Relaxed structures: Ca4Se3

In Ca4Se3, every Ca atom was replaced by Zn or Sr. Each began in the structure of Ca4Se3, and the atoms and the lattice relaxed within its symmetry.

Ca4Se3 (R-3m), relaxed in r2SCAN+D3(BJ) (VASP):
{"group": "R-3m", "cell": {"a": 4.13, "c": 40.552}, "sites": [["Ca", "6c", 0, 0, 0.1274], ["Ca", "6c", 0, 0, 0.3756], ["Se", "3a", 0, 0, 0], ["Se", "6c", 0, 0, 0.2484]]}

Ca4Se3 (R-3m), relaxed in rev-vdW-DF2 (VASP):
{"group": "R-3m", "cell": {"a": 4.132, "c": 40.471}, "sites": [["Ca", "6c", 0, 0, 0.1277], ["Ca", "6c", 0, 0, 0.3756], ["Se", "3a", 0, 0, 0], ["Se", "6c", 0, 0, 0.2481]]}

Zn4Se3 (R-3m), unstable to distortion according to a learned potential, relaxed in rev-vdW-DF2 (VASP):
{"group": "R-3m", "cell": {"a": 3.774, "c": 33.42}, "sites": [["Se", "3a", 0, 0, 0], ["Se", "6c", 0, 0, 0.2404], ["Zn", "6c", 0, 0, 0.1374], ["Zn", "6c", 0, 0, 0.3785]]}

Sr4Se3 (R-3m), relaxed in r2SCAN+D3(BJ) (VASP):
{"group": "R-3m", "cell": {"a": 4.383, "c": 43.27}, "sites": [["Se", "3a", 0, 0, 0], ["Se", "6c", 0, 0, 0.2494], ["Sr", "6c", 0, 0, 0.1259], ["Sr", "6c", 0, 0, 0.375]]}

Sr4Se3 (R-3m), relaxed in rev-vdW-DF2 (VASP):
{"group": "R-3m", "cell": {"a": 4.381, "c": 43.149}, "sites": [["Se", "3a", 0, 0, 0], ["Se", "6c", 0, 0, 0.249], ["Sr", "6c", 0, 0, 0.1263], ["Sr", "6c", 0, 0, 0.3751]]}

Sr4Se3 (R-3m), held on the lattice of Ca4Se3, relaxed in r2SCAN+D3(BJ) (VASP):
{"group": "R-3m", "cell": {"a": 4.13, "c": 40.554}, "sites": [["Se", "3a", 0, 0, 0], ["Se", "6c", 0, 0, 0.2468], ["Sr", "6c", 0, 0, 0.1295], ["Sr", "6c", 0, 0, 0.3763]]}

Sr4Se3 (R-3m), held on the lattice of Ca4Se3, relaxed in rev-vdW-DF2 (VASP):
{"group": "R-3m", "cell": {"a": 4.132, "c": 40.472}, "sites": [["Se", "3a", 0, 0, 0], ["Se", "6c", 0, 0, 0.2466], ["Sr", "6c", 0, 0, 0.1297], ["Sr", "6c", 0, 0, 0.3763]]}
